Crystal record: Sr4Sc2C (I41/amd)

Sr4Sc2C was built from Sr4In2N (I41/amd) by replacing N by C, then replacing In by Sc.

We optimised the atoms and lattice with plane-wave r2SCAN in VASP, keeping the symmetry. For comparison we relaxed it with PBEsol (VASP) and the machine-learned potential SevenNet-l3i5.

Computing times, on virtual CPUs of a shared Intel Xeon server
Method | k-points | One run
r2SCAN (VASP) | 6×6×6 | 6.7 min on 16 CPUs
PBEsol (VASP) | 6×6×6 | 5 min on 16 CPUs
MS-PBEl (VASP) | 6×6×6 | 18 min on 8 CPUs
SevenNet-l3i5 | n/a | under 1 s on 1 CPU
One run is the wall time to compute the 14-atom cell from scratch, at fixed geometry with those k-points, plus any analysis of its bands, orbitals and charges, which differs between methods.

The formation energy's elemental references include diamond-cubic C. The density of states is a broadened average over interpolated bands, and can be 20% or more from the value at the Fermi level itself. A review of the runs doubts the density of states, as a missing or small moment may come from starting with too little spin, or none.

Method | Formation energy (eV/atom) | Volume per atom (Å³) | Bulk modulus (GPa) | Density of states within 0.4 eV of E_F (states/eV per atom)
r2SCAN | 0.487 | 36.72 | n/a | 1.89
PBEsol | 0.522 | 34.48 | n/a | 2.07
SevenNet-l3i5 | 0.434 | 35.04 | 27 | n/a

It has no band gap in r2SCAN, and the states at the Fermi level are mainly Sc d.

At 0 K, SevenNet-l3i5 finds no imaginary vibration in a supercell of 56 atoms. In r2SCAN it is unstable against its elements.

{"space_group": "I41/amd (No. 141, origin choice 1)", "abc_angstrom": [5.493, 5.493, 34.077], "angles": [90, 90, 90], "sites": [["C", "4b", 0, 0, 0.5], ["Sr", "8e", 0, 0, 0.2441], ["Sr", "8e", 0, 0, 0.4219], ["Sc", "8e", 0, 0, 0.0992]]}